Relaxed structures: HgS

In HgS, one Hg atom in 16 was replaced by Li or Al. All runs used one cell of 32 atoms, in which the atoms and the lattice relaxed.

Li substituting for Hg in HgS (F-43m), 1 in 16, relaxed in r2SCAN (VASP):
{"group": "I-43m", "cell": {"a": 11.793}, "sites": [["Hg", "6b", 0, 0, 0.5], ["Hg", "24g", 0.004, 0.2463, 0.7537], ["Li", "2a", 0, 0, 0], ["S", "8c", 0.1186, 0.1186, 0.8814], ["S", "24g", 0.1249, 0.3742, 0.6258]]}

Li substituting for Hg in HgS (F-43m), 1 in 16, relaxed in PBEsol (VASP):
{"group": "I-43m", "cell": {"a": 11.7}, "sites": [["Hg", "6b", 0, 0, 0.5], ["Hg", "24g", 0.0035, 0.2465, 0.7535], ["Li", "2a", 0, 0, 0], ["S", "8c", 0.119, 0.119, 0.881], ["S", "24g", 0.1248, 0.3742, 0.6258]]}

Li substituting for Hg in HgS (F-43m), 1 in 16, relaxed in LDA (SIESTA):
{"group": "I-43m", "cell": {"a": 11.588}, "sites": [["Hg", "6b", 0, 0, 0.5], ["Hg", "24g", 0.0027, 0.2453, 0.7547], ["Li", "2a", 0, 0, 0], ["S", "8c", 0.1173, 0.1173, 0.8827], ["S", "24g", 0.124, 0.3735, 0.6265]]}

Al substituting for Hg in HgS (F-43m), 1 in 16, relaxed in r2SCAN (VASP):
{"group": "I-43m", "cell": {"a": 11.84}, "sites": [["Al", "2a", 0, 0, 0], ["Hg", "6b", 0, 0, 0.5], ["Hg", "24g", 0.0023, 0.2483, 0.2483], ["S", "8c", 0.1117, 0.1117, 0.8883], ["S", "24g", 0.1236, 0.3733, 0.6267]]}

Al substituting for Hg in HgS (F-43m), 1 in 16, relaxed in PBEsol (VASP):
{"group": "I-43m", "cell": {"a": 11.744}, "sites": [["Al", "2a", 0, 0, 0], ["Hg", "6b", 0, 0, 0.5], ["Hg", "24g", 0.0027, 0.2482, 0.2482], ["S", "8c", 0.113, 0.113, 0.887], ["S", "24g", 0.1233, 0.3733, 0.6267]]}

Al substituting for Hg in HgS (F-43m), 1 in 16, relaxed in LDA (SIESTA):
{"group": "I-43m", "cell": {"a": 11.639}, "sites": [["Al", "2a", 0, 0, 0], ["Hg", "6b", 0, 0, 0.5], ["Hg", "24g", 0.0035, 0.2472, 0.2472], ["S", "8c", 0.1142, 0.1142, 0.8858], ["S", "24g", 0.1223, 0.3728, 0.6272]]}
